Crystal record: MgCd2Zn5O8 (P3m1)

The starting structure is that of ZnO (P6_3mc), with 1/4 of the Zn replaced by Cd and 1/8 of the Zn replaced by Mg in one ordered arrangement.

The geometry is from PBEsol (420 eV cutoff) under symmetry constraints. Values from the machine-learned potential SevenNet-0 follow a separate relaxation.

Computing times, on virtual CPUs of a shared Intel Xeon (Granite Rapids) server
Method | k-points | One run
PBEsol | 11×11×2 | 51 s on 4 CPUs
SevenNet-0 | n/a | 1.4 s on 1 CPU
One run is the wall time to compute the 16-atom cell from scratch, at fixed geometry with those k-points, plus any analysis of its bands, orbitals and charges, which differs between methods.

The crystal is trigonal, P3m1 (No. 156), with a = 3.301 Å, c = 21.646 Å. Its sites are O 1c (2/3, 1/3, 0.2127), 1b (1/3, 2/3, 0.0937), 1c (2/3, 1/3, 0.4482), 1b (1/3, 2/3, 0.3310), 1c (2/3, 1/3, 0.7401), 1b (1/3, 2/3, 0.5932), 1c (2/3, 1/3, 0.9763), 1b (1/3, 2/3, 0.8583); Mg 1b (1/3, 2/3, 0.0024); Zn 1c (2/3, 1/3, 0.1219), 1c (2/3, 1/3, 0.3585), 1b (1/3, 2/3, 0.2401), 1c (2/3, 1/3, 0.8857), 1b (1/3, 2/3, 0.7673); Cd 1c (2/3, 1/3, 0.6383), 1b (1/3, 2/3, 0.4930). Mg has 4 O at 1.98 to 1.99 Å; Zn has 4 O at 1.94 to 2.00 Å; Cd has 4 O at 2.14 to 2.20 Å.

Property | PBEsol | SevenNet-0
Formation energy (eV/atom) | −1.473 | n/a
Volume per atom (Å³) | 12.77 | 13.44

It has no band gap in PBEsol.